Relaxed structures: ZnTe

Films of ZnTe were cut with (10-10) or (11-20) faces. Each has the bulk's composition, and bare surfaces. The in-plane lattice was held at the bulk's, and all atoms relaxed.

The (11-20) surface of ZnTe (P63mc), 8.5 Å film, relaxed in PBEsol (Quantum ESPRESSO):
16
Lattice="7.0431 0 0 0 7.4111 0 0 0 19.4108" pbc="T T F"
Te 4.414 1.339 6.292
Te 0.893 6.072 6.292
Zn 6.811 0.835 7.054
Zn 3.29 6.576 7.054
Zn 3.602 2.407 8.527
Zn 0.08 5.004 8.527
Te 0.945 2.488 8.673
Te 4.467 4.923 8.673
Te 4.467 1.218 10.738
Te 0.945 6.194 10.738
Zn 0.08 1.298 10.884
Zn 3.602 6.113 10.884
Zn 3.29 2.871 12.357
Zn 6.811 4.541 12.357
Te 0.893 2.367 13.119
Te 4.414 5.044 13.119
